Hf3Zr4N7 (Immm)

This crystal was modelled from Hf3Ti4N7 (Immm; itself made from TiN by substitution) by replacing Ti by Zr.

How was it computed?
We optimised the atoms and lattice with plane-wave PBE in VASP, keeping the symmetry. For comparison we relaxed it with the machine-learned potential PET-MAD-S 1.6.

Computing times, on virtual CPUs of a shared server
Method | k-points | One run
PBE (VASP) | 10×10×10 | 4.1 min on 8 CPUs
r2SCAN (VASP) | 10×10×10 | 5.5 min on 16 CPUs
PET-MAD-S 1.6 | n/a | under 1 s on 1 CPU
One run is the wall time to compute the 14-atom cell from scratch, at fixed geometry with those k-points, plus any analysis of its bands, orbitals and charges, which differs between methods.

The density of states is a broadened average over interpolated bands, and can be 20% or more from the value at the Fermi level itself.

Where are the atoms?
The crystal is orthorhombic, Immm (No. 71), with a = 3.225 Å, b = 4.567 Å, c = 22.698 Å. Its sites are N 2d (0, 1/2, 0), 4j (1/2, 0, 0.0689), 4j (0, 1/2, 0.1452), 4j (1/2, 0, 0.2166); Zr 4i (0, 0, 0.4277), 4i (0, 0, 0.1425); Hf 2a (0, 0, 0), 4i (0, 0, 0.2861).

What does the calculation predict?
Formation energy (eV/atom): PBE gives −1.765, PET-MAD-S 1.6 gives −1.957
Volume per atom (Å³): PBE gives 11.94, PET-MAD-S 1.6 gives 11.94
Bulk modulus (GPa): PET-MAD-S 1.6 gives 214
Density of states within 0.4 eV of E_F (states/eV per atom): PBE gives 0.32

It has no band gap in PBE, and the states at the Fermi level are mainly Zr d and Hf d.

What is known of its stability?
At 0 K, PET-MAD-S 1.6 finds no imaginary vibration in a supercell of 56 atoms.